Relaxed structures: NbSi2

The crystal structure of NbSi2 was changed from P6422 to P6222, AlB2 type or MoSi2 type. The composition was held, and the atoms and the lattice relaxed within each structure's symmetry.

NbSi2 (P6422), relaxed in LDA (VASP):
{"group": "P6_422", "cell": {"a": 4.762, "c": 6.555}, "sites": [["Nb", "3c", 0, 0.5, "1/3"], ["Si", "6i", 0.1595, 0.319, 0]]}

NbSi2 (P6422), relaxed in r2SCAN+rVV10 (our DFT code):
{"group": "P6_422", "cell": {"a": 4.787, "c": 6.571}, "sites": [["Nb", "3c", 0, 0.5, "1/3"], ["Si", "6i", 0.1585, 0.3169, 0]]}

NbSi2 (P6222), relaxed in r2SCAN (our DFT code):
{"group": "P6_222", "cell": {"a": 4.796, "c": 6.579}, "sites": [["Nb", "3d", 0, 0.5, "1/6"], ["Si", "6j", 0.1584, 0.3169, 0.5]]}

NbSi2 (P6222), relaxed in r2SCAN+rVV10 (our DFT code):
{"group": "P6_222", "cell": {"a": 4.787, "c": 6.571}, "sites": [["Nb", "3d", 0, 0.5, "1/6"], ["Si", "6j", 0.1585, 0.317, 0.5]]}

NbSi2 (P6/mmm), unstable to distortion according to a learned potential, relaxed in r2SCAN (our DFT code):
{"group": "P6/mmm", "cell": {"a": 4.374, "c": 2.633}, "sites": [["Nb", "1a", 0, 0, 0], ["Si", "2d", "1/3", "2/3", 0.5]]}

NbSi2 (P6/mmm), unstable to distortion according to a learned potential, relaxed in LDA (VASP):
{"group": "P6/mmm", "cell": {"a": 4.358, "c": 2.629}, "sites": [["Nb", "1a", 0, 0, 0], ["Si", "2d", "1/3", "2/3", 0.5]]}

NbSi2 (P6/mmm), unstable to distortion according to a learned potential, relaxed in r2SCAN+rVV10 (our DFT code):
{"group": "P6/mmm", "cell": {"a": 4.364, "c": 2.631}, "sites": [["Nb", "1a", 0, 0, 0], ["Si", "2d", "1/3", "2/3", 0.5]]}

NbSi2 (I4/mmm), relaxed in r2SCAN+rVV10 (our DFT code):
{"group": "I4/mmm", "cell": {"a": 3.267, "c": 8.199}, "sites": [["Nb", "2a", 0, 0, 0], ["Si", "4e", 0, 0, 0.3313]]}
